CaRhSi5 (P4/mmm)

This crystal was derived from CaRhAl5 (P4/mmm) by replacing Al by Si.

PBEsol: plane-wave DFT, gave the structure
HSE06: hybrid DFT, relaxed for itself
SevenNet-l3i5: machine-learned potential, relaxed for itself
r2SCAN: meta-GGA DFT, relaxed for itself

Computing times, on virtual CPUs of a shared AMD EPYC server
Method | k-points | One run
PBEsol | 8×8×5 | 13 s on 1 CPU
r2SCAN | 8×8×5 | 30 s on 1 CPU
HSE06 | 7×7×4 | 29 s on 2 CPUs
SevenNet-l3i5 | n/a | under 1 s on 1 CPU
PBEsol+DMFT (w2dynamics) | 8×8×6 | not given
One run is the wall time to compute the 7-atom cell from scratch, at fixed geometry with those k-points, plus any analysis of its bands, orbitals and charges, which differs between methods. DMFT's k-points and times are for primitive cells, which can have fewer atoms, and one run covers its bands and all the iterations of its loop.

A machine-learned potential finds that this structure, once disturbed, distorts and gains at least 100 meV per atom. HSE06 tends to make a metal's bands too wide and its moments too large, so a GGA is often nearer to measurement. The density of states is a broadened average over interpolated bands, and can be 20% or more from the value at the Fermi level itself.

Formation energy (eV/atom): PBEsol gives −0.239, HSE06 gives −0.137, SevenNet-l3i5 gives −0.183, r2SCAN gives −0.094
Volume per atom (Å³): PBEsol gives 16.30, HSE06 gives 16.53, SevenNet-l3i5 gives 16.95, r2SCAN gives 16.71
Density of states at E_F (states/eV per atom): PBEsol gives 0.33, HSE06 gives 0.23, r2SCAN gives 0.31
Highest phonon at Γ (cm⁻¹): PBEsol gives 348, HSE06 gives 347, SevenNet-l3i5 gives 346

It has no band gap in PBEsol. It has none in HSE06 either. Dynamical mean-field theory (PBEsol+DMFT in w2dynamics; U = 4.5 eV and J = 0.67 eV on Rh d) describes the paramagnet at 600 K. Such results depend on U and J. The paramagnet is a Fermi liquid. It has a mass enhancement of 1.0 and no large unscreened d moment.

At 0 K, PBEsol finds it unstable, with imaginary vibration at the zone centre (down to 169i cm⁻¹).

{"space_group": "P4/mmm (No. 123)", "abc_angstrom": [4.148, 4.148, 6.631], "angles": [90, 90, 90], "sites": [["Si", "1c", 0.5, 0.5, 0], ["Si", "4i", 0, 0.5, 0.302], ["Ca", "1a", 0, 0, 0], ["Rh", "1b", 0, 0, 0.5]]}